Relaxed structures: MoCr

Films of MoCr with (110) faces were cut to different thicknesses. Each has the bulk's composition, and bare surfaces. The in-plane lattice was held at the bulk's, and all atoms relaxed.

MoCr (Pm-3m), relaxed in r2SCAN:
{"group": "Pm-3m", "cell": {"a": 3.003}, "sites": [["Cr", "1b", 0.5, 0.5, 0.5], ["Mo", "1a", 0, 0, 0]]}

The (110) surface of MoCr (Pm-3m), 6.3 Å film, relaxed in r2SCAN:
6
Lattice="3.0031 0 0 0 4.2471 0 0 0 17.2197" pbc="T T F"
Mo 0 2.124 6.512
Cr 1.502 0 6.616
Mo 0 0 8.61
Cr 1.502 2.124 8.61
Cr 1.502 0 10.604
Mo 0 2.124 10.708

The (110) surface of MoCr (Pm-3m), 6.3 Å film, relaxed in PBEsol:
6
Lattice="2.9835 0 0 0 4.2194 0 0 0 17.2197" pbc="T T F"
Mo 0 2.11 6.52
Cr 1.492 0 6.632
Mo 0 0 8.61
Cr 1.492 2.11 8.61
Cr 1.492 0 10.588
Mo 0 2.11 10.7

The (110) surface of MoCr (Pm-3m), 8.4 Å film, relaxed in r2SCAN:
8
Lattice="3.0031 0 0 0 4.2471 0 0 0 19.3296" pbc="T T F"
Mo 0 2.124 6.493
Cr 1.502 0 6.633
Mo 0 0 8.593
Cr 1.502 2.124 8.584
Cr 1.502 0 10.745
Mo 0 2.124 10.737
Cr 1.502 2.124 12.696
Mo 0 0 12.837

The (110) surface of MoCr (Pm-3m), 8.4 Å film, relaxed in PBEsol:
8
Lattice="2.9835 0 0 0 4.2194 0 0 0 19.3296" pbc="T T F"
Mo 0 2.11 6.51
Cr 1.492 0 6.651
Mo 0 0 8.603
Cr 1.492 2.11 8.596
Cr 1.492 0 10.733
Mo 0 2.11 10.727
Cr 1.492 2.11 12.678
Mo 0 0 12.819

The (110) surface of MoCr (Pm-3m), 10.5 Å film, relaxed in r2SCAN:
10
Lattice="3.0031 0 0 0 4.2471 0 0 0 21.4395" pbc="T T F"
Mo 0 2.124 6.498
Cr 1.502 0 6.63
Mo 0 0 8.584
Cr 1.502 2.124 8.581
Cr 1.502 0 10.72
Mo 0 2.124 10.72
Mo 0 0 12.856
Cr 1.502 2.124 12.858
Cr 1.502 0 14.809
Mo 0 2.124 14.941

The (110) surface of MoCr (Pm-3m), 10.5 Å film, relaxed in PBEsol:
10
Lattice="2.9835 0 0 0 4.2194 0 0 0 21.4395" pbc="T T F"
Mo 0 2.11 6.518
Cr 1.492 0 6.663
Mo 0 0 8.6
Cr 1.492 2.11 8.595
Cr 1.492 0 10.72
Mo 0 2.11 10.72
Mo 0 0 12.84
Cr 1.492 2.11 12.845
Cr 1.492 0 14.777
Mo 0 2.11 14.922

The (110) surface of MoCr (Pm-3m), 12.7 Å film, relaxed in r2SCAN:
12
Lattice="3.0031 0 0 0 4.2471 0 0 0 23.5494" pbc="T T F"
Mo 0 2.124 6.491
Cr 1.502 0 6.615
Mo 0 0 8.577
Cr 1.502 2.124 8.57
Cr 1.502 0 10.715
Mo 0 2.124 10.709
Mo 0 0 12.841
Cr 1.502 2.124 12.834
Cr 1.502 0 14.98
Mo 0 2.124 14.973
Cr 1.502 2.124 16.934
Mo 0 0 17.058

The (110) surface of MoCr (Pm-3m), 12.7 Å film, relaxed in PBEsol:
12
Lattice="2.9835 0 0 0 4.2194 0 0 0 23.5494" pbc="T T F"
Mo 0 2.11 6.517
Cr 1.492 0 6.654
Mo 0 0 8.6
Cr 1.492 2.11 8.588
Cr 1.492 0 10.72
Mo 0 2.11 10.716
Mo 0 0 12.833
Cr 1.492 2.11 12.829
Mo 0 2.11 14.95
Cr 1.492 0 14.961
Cr 1.492 2.11 16.895
Mo 0 0 17.033
